Relaxed structures: Ba2NbZrO6

In Ba2NbZrO6, one Ba atom in 8 was replaced by Ag or In. All runs used one cell of 40 atoms, in which the atoms and the lattice relaxed.

Ag substituting for Ba in Ba2NbZrO6 (P4/mmm), 1 in 8, relaxed in PBEsol (VASP):
{"group": "I4mm", "cell": {"a": 8.25, "c": 16.493}, "sites": [["Ag", "2a", 0, 0, 0.346], ["Ba", "2a", 0, 0, 0.1233], ["Ba", "2a", 0, 0, 0.6237], ["Ba", "2a", 0, 0, 0.8775], ["Ba", "4b", 0, 0.5, 0.125], ["Ba", "4b", 0, 0.5, 0.3775], ["Nb", "8c", 0.2472, 0.2472, 0.5002], ["O", "8c", 0.2464, 0.2464, 0.8796], ["O", "8c", 0.2499, 0.2499, 0.6221], ["O", "8d", 0, 0.2492, 0.7505], ["O", "8d", 0, 0.2511, 0.001], ["O", "8d", 0, 0.2517, 0.502], ["O", "8d", 0, 0.2538, 0.2487], ["Zr", "8c", 0.2493, 0.2493, 0.252]]}

In substituting for Ba in Ba2NbZrO6 (P4/mmm), 1 in 8, relaxed in PBEsol (VASP):
{"group": "I4mm", "cell": {"a": 8.261, "c": 16.529}, "sites": [["Ba", "2a", 0, 0, 0.1248], ["Ba", "2a", 0, 0, 0.6246], ["Ba", "2a", 0, 0, 0.8753], ["Ba", "4b", 0, 0.5, 0.125], ["Ba", "4b", 0, 0.5, 0.3762], ["In", "2a", 0, 0, 0.3769], ["Nb", "8c", 0.2492, 0.2492, 0.5002], ["O", "8c", 0.245, 0.245, 0.8791], ["O", "8c", 0.2494, 0.2494, 0.6212], ["O", "8d", 0, 0.247, 0.7496], ["O", "8d", 0, 0.2499, 0.0009], ["O", "8d", 0, 0.2528, 0.5011], ["O", "8d", 0, 0.2589, 0.2457], ["Zr", "8c", 0.249, 0.249, 0.2511]]}
